Relaxed structures: Ca2Ga2O5

A uniaxial stress strained Ca2Ga2O5 along [010]. Positive strain is tensile. The atoms and the rest of the lattice relaxed, so that the only stress is the imposed one.

Ca2Ga2O5 (Ima2), -2.4% uniaxial strain along [010], relaxed in r2SCAN (VASP):
{"group": "Ima2", "cell": {"a": 14.816, "b": 5.455, "c": 5.379}, "sites": [["Ca", "8c", 0.1072, 0.0229, 0.997], ["Ga", "4a", 0, 0, 0.485], ["Ga", "4b", 0.25, 0.568, 0.0325], ["O", "4b", 0.25, 0.619, 0.3818], ["O", "8c", 0.0132, 0.7461, 0.237], ["O", "8c", 0.1408, 0.0663, 0.454]]}

Ca2Ga2O5 (Ima2), -2.4% uniaxial strain along [010], relaxed in PBEsol (VASP):
{"group": "Ima2", "cell": {"a": 14.713, "b": 5.449, "c": 5.373}, "sites": [["Ca", "8c", 0.1073, 0.5234, 0.5008], ["Ga", "4a", 0, 0, 0.5142], ["Ga", "4b", 0.25, 0.0672, 0.4681], ["O", "4b", 0.25, 0.1184, 0.118], ["O", "8c", 0.0143, 0.2453, 0.2616], ["O", "8c", 0.1411, 0.5702, 0.0498]]}

Ca2Ga2O5 (Ima2), -1.2% uniaxial strain along [010], relaxed in r2SCAN (VASP):
{"group": "Ima2", "cell": {"a": 14.721, "b": 5.522, "c": 5.371}, "sites": [["Ca", "8c", 0.1071, 0.5252, 0.5031], ["Ga", "4a", 0, 0, 0.5149], ["Ga", "4b", 0.25, 0.0693, 0.4679], ["O", "4b", 0.25, 0.1212, 0.118], ["O", "8c", 0.0137, 0.2459, 0.263], ["O", "8c", 0.1409, 0.5682, 0.0458]]}

Ca2Ga2O5 (Ima2), -1.2% uniaxial strain along [010], relaxed in PBEsol (VASP):
{"group": "Ima2", "cell": {"a": 14.617, "b": 5.516, "c": 5.365}, "sites": [["Ca", "8c", 0.1072, 0.0258, 0.9991], ["Ga", "4a", 0, 0, 0.486], ["Ga", "4b", 0.25, 0.5689, 0.0315], ["O", "4b", 0.25, 0.6205, 0.3821], ["O", "8c", 0.0147, 0.745, 0.2384], ["O", "8c", 0.1411, 0.0717, 0.4504]]}

Ca2Ga2O5 (Ima2), +1.2% uniaxial strain along [010], relaxed in r2SCAN (VASP):
{"group": "Ima2", "cell": {"a": 14.527, "b": 5.656, "c": 5.359}, "sites": [["Ca", "8c", 0.107, 0.0297, 0.9968], ["Ga", "4a", 0, 0, 0.4853], ["Ga", "4b", 0.25, 0.5722, 0.0315], ["O", "4b", 0.25, 0.6257, 0.3821], ["O", "8c", 0.0146, 0.7454, 0.237], ["O", "8c", 0.141, 0.0712, 0.4545]]}

Ca2Ga2O5 (Ima2), +1.2% uniaxial strain along [010], relaxed in PBEsol (VASP):
{"group": "Ima2", "cell": {"a": 14.433, "b": 5.65, "c": 5.35}, "sites": [["Ca", "8c", 0.1071, 0.5304, 0.5012], ["Ga", "4a", 0, 0, 0.5136], ["Ga", "4b", 0.25, 0.0723, 0.4693], ["O", "4b", 0.25, 0.1244, 0.1176], ["O", "8c", 0.0155, 0.2445, 0.2615], ["O", "8c", 0.1413, 0.574, 0.0493]]}

Ca2Ga2O5 (Ima2), +2.4% uniaxial strain along [010], relaxed in r2SCAN (VASP):
{"group": "Ima2", "cell": {"a": 14.439, "b": 5.723, "c": 5.353}, "sites": [["Ca", "8c", 0.107, 0.5321, 0.5034], ["Ga", "4a", 0, 0, 0.5146], ["Ga", "4b", 0.25, 0.0743, 0.4688], ["O", "4b", 0.25, 0.1272, 0.1178], ["O", "8c", 0.0149, 0.2452, 0.2631], ["O", "8c", 0.1411, 0.5719, 0.0452]]}

Ca2Ga2O5 (Ima2), +2.4% uniaxial strain along [010], relaxed in PBEsol (VASP):
{"group": "Ima2", "cell": {"a": 14.346, "b": 5.717, "c": 5.344}, "sites": [["Ca", "8c", 0.1071, 0.5326, 0.5013], ["Ga", "4a", 0, 0, 0.5133], ["Ga", "4b", 0.25, 0.0741, 0.4698], ["O", "4b", 0.25, 0.1262, 0.1177], ["O", "8c", 0.0158, 0.2442, 0.2615], ["O", "8c", 0.1414, 0.5749, 0.0491]]}

Ca2Ga2O5 (Ima2), +2.4% uniaxial strain along [010], other dimensions held, relaxed in r2SCAN (VASP):
{"group": "Ima2", "cell": {"a": 14.62, "b": 5.723, "c": 5.366}, "sites": [["Ca", "8c", 0.1071, 0.5317, 0.5041], ["Ga", "4a", 0, 0, 0.5147], ["Ga", "4b", 0.25, 0.0739, 0.4691], ["O", "4b", 0.25, 0.1266, 0.1177], ["O", "8c", 0.0139, 0.2458, 0.2634], ["O", "8c", 0.1413, 0.5699, 0.0439]]}

Ca2Ga2O5 (Ima2), +2.4% uniaxial strain along [010], other dimensions held, relaxed in PBEsol (VASP):
{"group": "Ima2", "cell": {"a": 14.522, "b": 5.717, "c": 5.358}, "sites": [["Ca", "8c", 0.1072, 0.5325, 0.502], ["Ga", "4a", 0, 0, 0.5137], ["Ga", "4b", 0.25, 0.0738, 0.4698], ["O", "4b", 0.25, 0.1255, 0.1175], ["O", "8c", 0.0148, 0.2448, 0.262], ["O", "8c", 0.1415, 0.5728, 0.0478]]}
